Relaxed structures: Na3ScCl6

Biaxial strain was applied to Na3ScCl6 in the (001) plane. Positive strain is tensile. Indices refer to the conventional cell of the ordered crystal (P21/c). The atoms and the rest of the lattice relaxed, so that the only stress is the imposed one.

Na3ScCl6 (P21/c), relaxed in PBE:
{"group": "P2_1/c", "cell": {"a": 6.785, "b": 7.206, "c": 12.134, "beta": 123.9}, "sites": [["Cl", "4e", 0.0956, 0.0563, 0.23], ["Cl", "4e", 0.244, 0.7081, 0.0765], ["Cl", "4e", 0.3619, 0.1793, 0.0627], ["Na", "2d", 0.5, 0, 0.5], ["Na", "4e", 0.2859, 0.0789, 0.7564], ["Sc", "2a", 0, 0, 0]]}

Na3ScCl6 (P21/c), -0.8% biaxial strain in the (001) plane, relaxed in PBE:
{"group": "P2_1/c", "cell": {"a": 6.731, "b": 7.149, "c": 12.158, "beta": 123.46}, "sites": [["Cl", "4e", 0.0908, 0.2058, 0.4234], ["Cl", "4e", 0.2366, 0.6797, 0.4356], ["Cl", "4e", 0.3635, 0.0553, 0.2284], ["Na", "2d", 0.5, 0, 0.5], ["Na", "4e", 0.2236, 0.0804, 0.7552], ["Sc", "2a", 0, 0, 0]]}

Na3ScCl6 (P21/c), -1.6% biaxial strain in the (001) plane, relaxed in PBE:
{"group": "P2_1/c", "cell": {"a": 6.676, "b": 7.091, "c": 12.161, "beta": 122.77}, "sites": [["Cl", "4e", 0.0912, 0.2032, 0.4239], ["Cl", "4e", 0.2356, 0.68, 0.4329], ["Cl", "4e", 0.3626, 0.0533, 0.2265], ["Na", "2d", 0.5, 0, 0.5], ["Na", "4e", 0.2188, 0.0827, 0.753], ["Sc", "2a", 0, 0, 0]]}

Na3ScCl6 (P21/c), -2.4% biaxial strain in the (001) plane, relaxed in PBE:
{"group": "P2_1/c", "cell": {"a": 6.622, "b": 7.033, "c": 12.172, "beta": 122.07}, "sites": [["Cl", "4e", 0.0911, 0.2008, 0.424], ["Cl", "4e", 0.2353, 0.68, 0.4307], ["Cl", "4e", 0.3614, 0.0517, 0.2244], ["Na", "2d", 0.5, 0, 0.5], ["Na", "4e", 0.215, 0.0847, 0.7515], ["Sc", "2a", 0, 0, 0]]}

Na3ScCl6 (P21/c), -2.4% biaxial strain in the (001) plane, other dimensions held, relaxed in PBE:
{"group": "P2_1/c", "cell": {"a": 6.622, "b": 7.033, "c": 12.044, "beta": 123.26}, "sites": [["Cl", "4e", 0.0923, 0.0517, 0.23], ["Cl", "4e", 0.2393, 0.6999, 0.0747], ["Cl", "4e", 0.373, 0.1778, 0.0672], ["Na", "2d", 0.5, 0, 0.5], ["Na", "4e", 0.2882, 0.0865, 0.7531], ["Sc", "2a", 0, 0, 0]]}
